Relaxed structures: CaPtSiGe2

The amount of La in CaPtSiGe2 was varied, by putting it in place of one Ca atom in cells of 50 and 25 atoms. In each cell the atoms and the lattice relaxed.

CaPtSiGe2 (I4mm), relaxed in r2SCAN+D3(BJ)-ATM (our DFT code):
{"group": "I4mm", "cell": {"a": 4.355, "c": 9.895}, "sites": [["Ca", "2a", 0, 0, 0.9991], ["Ge", "4b", 0, 0.5, 0.2413], ["Pt", "2a", 0, 0, 0.3651], ["Si", "2a", 0, 0, 0.5994]]}

CaPtSiGe2 (I4mm), relaxed in rev-vdW-DF2 (CP2K):
{"group": "I4mm", "cell": {"a": 4.442, "c": 10.011}, "sites": [["Ca", "2a", 0, 0, 0.998], ["Ge", "4b", 0, 0.5, 0.2419], ["Pt", "2a", 0, 0, 0.3654], ["Si", "2a", 0, 0, 0.5989]]}

La substituting for Ca in CaPtSiGe2 (I4mm), 10% La, relaxed in r2SCAN (our DFT code) (doubtful: the k-mesh, or the interpolation on it, may be too coarse):
{"group": "P4", "cell": {"a": 9.844, "c": 9.832}, "sites": [["Ca", "1a", 0, 0, 0.998], ["Ca", "4d", 0.0994, 0.2987, 0.4977], ["Ca", "4d", 0.1985, 0.6001, 0.9984], ["Ge", "2c", 0, 0.5, 0.2416], ["Ge", "2c", 0, 0.5, 0.7417], ["Ge", "4d", 0.0991, 0.7994, 0.2413], ["Ge", "4d", 0.0995, 0.8004, 0.7411], ["Ge", "4d", 0.299, 0.3993, 0.2402], ["Ge", "4d", 0.3001, 0.3988, 0.7431], ["La", "1b", 0.5, 0.5, 0.5051], ["Pt", "1a", 0, 0, 0.3631], ["Pt", "1b", 0.5, 0.5, 0.8646], ["Pt", "4d", 0.1003, 0.2998, 0.8636], ["Pt", "4d", 0.1999, 0.5998, 0.3639], ["Si", "1a", 0, 0, 0.5999], ["Si", "1b", 0.5, 0.5, 0.1013], ["Si", "4d", 0.1003, 0.2992, 0.1004], ["Si", "4d", 0.1967, 0.6005, 0.6012]]}

La substituting for Ca in CaPtSiGe2 (I4mm), 10% La, relaxed in PBEsol (our DFT code) (doubtful: the k-mesh, or the interpolation on it, may be too coarse):
{"group": "P4", "cell": {"a": 9.8, "c": 9.787}, "sites": [["Ca", "1a", 0, 0, 0.998], ["Ca", "4d", 0.0991, 0.2989, 0.4977], ["Ca", "4d", 0.1985, 0.6002, 0.9985], ["Ge", "2c", 0, 0.5, 0.2414], ["Ge", "2c", 0, 0.5, 0.7415], ["Ge", "4d", 0.0992, 0.7995, 0.2412], ["Ge", "4d", 0.0996, 0.8001, 0.7409], ["Ge", "4d", 0.2995, 0.3995, 0.2402], ["Ge", "4d", 0.3003, 0.3991, 0.7425], ["La", "1b", 0.5, 0.5, 0.5052], ["Pt", "1a", 0, 0, 0.3633], ["Pt", "1b", 0.5, 0.5, 0.8647], ["Pt", "4d", 0.1005, 0.2999, 0.8638], ["Pt", "4d", 0.2001, 0.5998, 0.3641], ["Si", "1a", 0, 0, 0.6003], ["Si", "1b", 0.5, 0.5, 0.1014], ["Si", "4d", 0.1004, 0.2993, 0.1007], ["Si", "4d", 0.1975, 0.6002, 0.6014]]}

La substituting for Ca in CaPtSiGe2 (I4mm), 10% La, relaxed in r2SCAN+D3(BJ)-ATM (our DFT code) (doubtful: the k-mesh, or the interpolation on it, may be too coarse):
{"group": "P4", "cell": {"a": 9.798, "c": 9.804}, "sites": [["Ca", "1a", 0, 0, 0.998], ["Ca", "4d", 0.0994, 0.2987, 0.4976], ["Ca", "4d", 0.1985, 0.6001, 0.9984], ["Ge", "2c", 0, 0.5, 0.2413], ["Ge", "2c", 0, 0.5, 0.7415], ["Ge", "4d", 0.0991, 0.7994, 0.2411], ["Ge", "4d", 0.0995, 0.8004, 0.7409], ["Ge", "4d", 0.299, 0.3993, 0.2399], ["Ge", "4d", 0.3001, 0.3988, 0.7428], ["La", "1b", 0.5, 0.5, 0.5049], ["Pt", "1a", 0, 0, 0.3634], ["Pt", "1b", 0.5, 0.5, 0.8649], ["Pt", "4d", 0.1003, 0.2998, 0.864], ["Pt", "4d", 0.1999, 0.5998, 0.3643], ["Si", "1a", 0, 0, 0.6], ["Si", "1b", 0.5, 0.5, 0.1014], ["Si", "4d", 0.1003, 0.2992, 0.1005], ["Si", "4d", 0.1966, 0.6005, 0.6014]]}

La substituting for Ca in CaPtSiGe2 (I4mm), 10% La, relaxed in HSE06 (our DFT code) (doubtful: the k-mesh, or the interpolation on it, may be too coarse):
{"group": "P4", "cell": {"a": 9.788, "c": 9.924}, "sites": [["Ca", "1a", 0, 0, 0.9986], ["Ca", "4d", 0.0995, 0.2986, 0.4979], ["Ca", "4d", 0.1984, 0.6001, 0.9988], ["Ge", "2c", 0, 0.5, 0.2423], ["Ge", "2c", 0, 0.5, 0.7422], ["Ge", "4d", 0.0993, 0.8005, 0.7414], ["Ge", "4d", 0.0995, 0.7994, 0.2417], ["Ge", "4d", 0.2997, 0.3997, 0.2407], ["Ge", "4d", 0.3002, 0.3986, 0.7432], ["La", "1b", 0.5, 0.5, 0.5079], ["Pt", "1a", 0, 0, 0.3634], ["Pt", "1b", 0.5, 0.5, 0.8642], ["Pt", "4d", 0.1005, 0.2997, 0.8642], ["Pt", "4d", 0.2003, 0.5997, 0.3647], ["Si", "1a", 0, 0, 0.5978], ["Si", "1b", 0.5, 0.5, 0.0983], ["Si", "4d", 0.1002, 0.2994, 0.0986], ["Si", "4d", 0.1963, 0.6003, 0.5995]]}

La substituting for Ca in CaPtSiGe2 (I4mm), 10% La, relaxed in rev-vdW-DF2 (CP2K) (doubtful: the k-mesh, or the interpolation on it, may be too coarse):
{"group": "P4", "cell": {"a": 9.982, "c": 9.929}, "sites": [["Ca", "1a", 0, 0, 0.9974], ["Ca", "4d", 0.0993, 0.2992, 0.4968], ["Ca", "4d", 0.1985, 0.6003, 0.9975], ["Ge", "2c", 0, 0.5, 0.2422], ["Ge", "2c", 0, 0.5, 0.7421], ["Ge", "4d", 0.0996, 0.7997, 0.2419], ["Ge", "4d", 0.0997, 0.8003, 0.7416], ["Ge", "4d", 0.2996, 0.3996, 0.2403], ["Ge", "4d", 0.2998, 0.399, 0.7437], ["La", "1b", 0.5, 0.5, 0.5044], ["Pt", "1a", 0, 0, 0.3639], ["Pt", "1b", 0.5, 0.5, 0.8645], ["Pt", "4d", 0.1, 0.2999, 0.8644], ["Pt", "4d", 0.2005, 0.5997, 0.3645], ["Si", "1a", 0, 0, 0.5994], ["Si", "1b", 0.5, 0.5, 0.1], ["Si", "4d", 0.0997, 0.2995, 0.1], ["Si", "4d", 0.1975, 0.6005, 0.6004]]}

La substituting for Ca in CaPtSiGe2 (I4mm), 20% La, relaxed in r2SCAN (our DFT code):
{"group": "I4", "cell": {"a": 9.839, "c": 9.871}, "sites": [["Ca", "8c", 0.0994, 0.6998, 0.6985], ["Ge", "4b", 0, 0.5, 0.4418], ["Ge", "8c", 0.1001, 0.2005, 0.9398], ["Ge", "8c", 0.1004, 0.2005, 0.4429], ["La", "2a", 0, 0, 0.206], ["Pt", "2a", 0, 0, 0.5635], ["Pt", "8c", 0.1001, 0.7003, 0.0635], ["Si", "2a", 0, 0, 0.7992], ["Si", "8c", 0.1008, 0.6974, 0.3]]}

La substituting for Ca in CaPtSiGe2 (I4mm), 20% La, relaxed in PBEsol (our DFT code):
{"group": "I4", "cell": {"a": 9.787, "c": 9.83}, "sites": [["Ca", "8c", 0.0992, 0.6999, 0.6987], ["Ge", "4b", 0, 0.5, 0.4416], ["Ge", "8c", 0.0999, 0.2005, 0.9399], ["Ge", "8c", 0.1002, 0.2002, 0.4424], ["La", "2a", 0, 0, 0.2055], ["Pt", "2a", 0, 0, 0.5641], ["Pt", "8c", 0.1003, 0.7003, 0.0637], ["Si", "2a", 0, 0, 0.7999], ["Si", "8c", 0.1006, 0.6981, 0.2999]]}

La substituting for Ca in CaPtSiGe2 (I4mm), 20% La, relaxed in r2SCAN+D3(BJ)-ATM (our DFT code):
{"group": "I4", "cell": {"a": 9.794, "c": 9.842}, "sites": [["Ca", "8c", 0.0994, 0.6998, 0.6984], ["Ge", "4b", 0, 0.5, 0.4416], ["Ge", "8c", 0.1001, 0.2005, 0.9395], ["Ge", "8c", 0.1004, 0.2005, 0.4427], ["La", "2a", 0, 0, 0.2057], ["Pt", "2a", 0, 0, 0.5639], ["Pt", "8c", 0.1001, 0.7003, 0.0639], ["Si", "2a", 0, 0, 0.7995], ["Si", "8c", 0.1008, 0.6973, 0.3002]]}

La substituting for Ca in CaPtSiGe2 (I4mm), 20% La, relaxed in HSE06 (our DFT code):
{"group": "I4", "cell": {"a": 9.798, "c": 9.931}, "sites": [["Ca", "8c", 0.0994, 0.6999, 0.6987], ["Ge", "4b", 0, 0.5, 0.4421], ["Ge", "8c", 0.0996, 0.1998, 0.9399], ["Ge", "8c", 0.1007, 0.2006, 0.4428], ["La", "2a", 0, 0, 0.2081], ["Pt", "2a", 0, 0, 0.5629], ["Pt", "8c", 0.1, 0.7007, 0.0642], ["Si", "2a", 0, 0, 0.7972], ["Si", "8c", 0.1007, 0.6973, 0.2991]]}

La substituting for Ca in CaPtSiGe2 (I4mm), 20% La, relaxed in rev-vdW-DF2 (CP2K):
{"group": "I4", "cell": {"a": 9.963, "c": 9.985}, "sites": [["Ca", "8c", 0.0997, 0.6994, 0.6976], ["Ge", "4b", 0, 0.5, 0.4426], ["Ge", "8c", 0.0999, 0.1998, 0.9399], ["Ge", "8c", 0.1009, 0.2006, 0.4438], ["La", "2a", 0, 0, 0.206], ["Pt", "2a", 0, 0, 0.5634], ["Pt", "8c", 0.0996, 0.7009, 0.0644], ["Si", "2a", 0, 0, 0.7973], ["Si", "8c", 0.1002, 0.6975, 0.299]]}
